Cubic Nb3W from first principles

Nb3W was derived from Nb (Im-3m) by replacing 25% of the Nb by W in an ordered pattern.

Quantum ESPRESSO relaxed the cell in PBEsol, with GBRV 1.5 ultrasoft PBEsol pseudopotentials, cutoffs of 50 Ry for the orbitals and 400 Ry for the density, and Gaussian smearing of 0.1 eV. A copy was also relaxed with the machine-learned potential PET-OMAD-S.

Computing times, on virtual CPUs of a shared server
Method | k-points | One run
PBEsol (Quantum ESPRESSO) | 10×10×10 | 95 s on 1 CPU
PET-OMAD-S | n/a | under 1 s on 1 CPU
One run is the wall time to compute the 4-atom cell from scratch, at fixed geometry with those k-points, plus any analysis of its bands, orbitals and charges, which differs between methods.

PBEsol: This metal's shear constants change too much with the k-mesh or smearing to give. The thermal expansion is from quasi-harmonic theory to first order, for the perfect crystal. Against 85 measured crystals, PBEsol's mean coefficient was typically 8% off in insulators and 12% in metals, mostly too low, and one time in ten a quarter off or more. The phonons were computed in supercells, with k-meshes of their own and a smearing of 0.3 eV. The learned potential's expansion is only a rough guide: typically 10% off PBEsol's, and at times a third or more. A metal's electrons add a small part, which the learned potential leaves out. The heat capacity is that of harmonic phonons and any free electrons at the static lattice, with the work of expansion. Against 97 measured crystals, PBEsol's heat capacity was typically 1.5% off, and one time in ten 5% or more.

The crystal is cubic (Fm-3m). Its primitive cell in POSCAR format:
Nb3W
1.0
3.2321 3.2321 0
3.2321 0 3.2321
0 -3.2321 -3.2321
W Nb
1 3
Direct
0 0 0
0.25 0.25 0.75
0.5 0.5 0.5
0.75 0.75 0.25

Method | Formation energy (eV/atom) | Volume per atom (Å³) | Mean linear thermal expansion coefficient at 300 K (10⁻⁶/K) | Heat capacity at constant pressure at 300 K (J/(K·mol of atoms))
PBEsol | −0.035 | 16.88 | 6.29 | 24.5
PET-OMAD-S | −0.010 | 17.01 | 7.30 | 24.1

It has no band gap in PBEsol, and the states at the Fermi level are mainly Nb d.

At 0 K, PBEsol finds no imaginary vibration at the zone centre.